Relaxed structures: HfZrFe4

One point defect at a time was put into HfZrFe4: Fe vacancy (site 3 of 3); Zr vacancy; Hf vacancy. The perfect cell has 36 atoms. Its lattice was held, and the atoms relaxed.

HfZrFe4 (P-6m2), spin-polarized, relaxed in PBEsol:
{"group": "P-6m2", "cell": {"a": 4.877, "c": 7.953}, "sites": [["Fe", "2h", "1/3", "2/3", 0.2494], ["Fe", "3j", 0.5012, 0.0025, 0], ["Fe", "3k", 0.1661, 0.3322, 0.5], ["Hf", "2i", "2/3", "1/3", 0.3131], ["Zr", "2g", 0, 0, 0.188]]}

A neutral Fe vacancy (site 3 of 3) in HfZrFe4 (P-6m2), 36-atom cell, spin-polarized, relaxed in PBEsol:
{"group": "P31m", "cell": {"a": 8.448, "c": 7.953}, "sites": [["Fe", "1a", 0, 0, 0.2504], ["Fe", "2b", "1/3", "2/3", 0.249], ["Fe", "2b", "1/3", "2/3", 0.7504], ["Fe", "3c", 0, 0.1668, 0.9983], ["Fe", "3c", 0, 0.8343, 0.5033], ["Fe", "6d", 0.1653, 0.4991, 0.999], ["Fe", "6d", 0.1666, 0.6679, 0.5003], ["Hf", "3c", 0, 0.3346, 0.3128], ["Hf", "3c", 0, 0.339, 0.6859], ["Zr", "3c", 0, 0.6668, 0.1885], ["Zr", "3c", 0, 0.6691, 0.8128]]}

A neutral Zr vacancy in HfZrFe4 (P-6m2), 36-atom cell, spin-polarized, relaxed in PBEsol:
{"group": "P31m", "cell": {"a": 8.448, "c": 7.953}, "sites": [["Fe", "3c", 0, 0.1643, 0.4911], ["Fe", "3c", 0, 0.3352, 0.249], ["Fe", "3c", 0, 0.3426, 0.7521], ["Fe", "3c", 0, 0.5056, 0.0017], ["Fe", "6d", 0.1646, 0.5021, 0.5017], ["Fe", "6d", 0.1681, 0.3396, 0.0012], ["Hf", "3c", 0, 0.6727, 0.3178], ["Hf", "3c", 0, 0.7051, 0.7003], ["Zr", "1a", 0, 0, 0.1429], ["Zr", "2b", "1/3", "2/3", 0.19], ["Zr", "2b", "1/3", "2/3", 0.8058]]}

A neutral Hf vacancy in HfZrFe4 (P-6m2), 36-atom cell, spin-polarized, relaxed in PBEsol:
{"group": "P31m", "cell": {"a": 8.448, "c": 7.953}, "sites": [["Fe", "3c", 0, 0.494, 0.4985], ["Fe", "3c", 0, 0.6532, 0.7488], ["Fe", "3c", 0, 0.6638, 0.2506], ["Fe", "3c", 0, 0.8355, 0.0109], ["Fe", "6d", 0.1649, 0.6614, 0.9981], ["Fe", "6d", 0.1679, 0.8265, 0.498], ["Hf", "1a", 0, 0, 0.3607], ["Hf", "2b", "1/3", "2/3", 0.311], ["Hf", "2b", "1/3", "2/3", 0.6934], ["Zr", "3c", 0, 0.2911, 0.797], ["Zr", "3c", 0, 0.327, 0.1831]]}
